CaTi2Pt3 (P4/mmm)

CaTi2Pt3 was built from CaTi2Ir3 (P4/mmm) by replacing Ir by Pt.

Structure relaxed by PBEsol in our DFT code. Relaxed separately: the hybrid HSE06 (our DFT code), the machine-learned potential SevenNet-0 and r2SCAN (VASP).

Computing times, on virtual CPUs of a shared AMD EPYC server
Method | k-points | One run
PBEsol (our DFT code) | 13×13×4 | 39 s on 1 CPU
r2SCAN (VASP) | 13×13×4 | not given
MS1 (VASP) | 13×13×4 | not given
HSE06 (our DFT code) | 11×11×3 | 39 s on 6 CPUs
SevenNet-0 | n/a | under 1 s on 1 CPU
PBEsol+DMFT (w2dynamics) | 14×14×4 | not given
One run is the wall time to compute the 6-atom cell from scratch, at fixed geometry with those k-points, plus any analysis of its bands, orbitals and charges, which differs between methods. DMFT's k-points and times are for primitive cells, which can have fewer atoms, and one run covers its bands and all the iterations of its loop.

PBEsol: This metal's shear constants change too much with the k-mesh or smearing to give. HSE06 tends to make a metal's bands too wide and its moments too large, so a GGA is often nearer to measurement. The density of states is a broadened average over interpolated bands, and can be 20% or more from the value at the Fermi level itself.

The crystal is tetragonal, P4/mmm (No. 123), with a = 3.193 Å, c = 10.198 Å. Its sites are Ca 1a (0, 0, 0); Ti 2g (0, 0, 0.3450); Pt 1d (1/2, 1/2, 1/2), 2h (1/2, 1/2, 0.2161).

At 0 K, PBEsol finds no imaginary vibration at the zone centre, though SevenNet-0 finds it unstable, with imaginary vibration at the zone centre (down to 36i cm⁻¹).

Formation energy (eV/atom): PBEsol gives −0.851, HSE06 gives −0.972, SevenNet-0 gives −0.947, r2SCAN gives −0.949
Volume per atom (Å³): PBEsol gives 17.33, HSE06 gives 17.72, SevenNet-0 gives 17.85, r2SCAN gives 17.79
Bulk modulus (GPa): PBEsol gives 123
Density of states at E_F (states/eV per atom): PBEsol gives 0.98, HSE06 gives 0.56, r2SCAN gives 0.80
Highest phonon at Γ (cm⁻¹): PBEsol gives 252, SevenNet-0 gives 202

It has no band gap in PBEsol. It has none in HSE06 either. Dynamical mean-field theory (PBEsol+DMFT in w2dynamics; U = 3.7 eV and J = 0.57 eV on Ti d) describes the paramagnet at 600 K. Such results depend on U and J. The paramagnet is a Fermi liquid. It has a mass enhancement of 1.1 and no large unscreened d moment.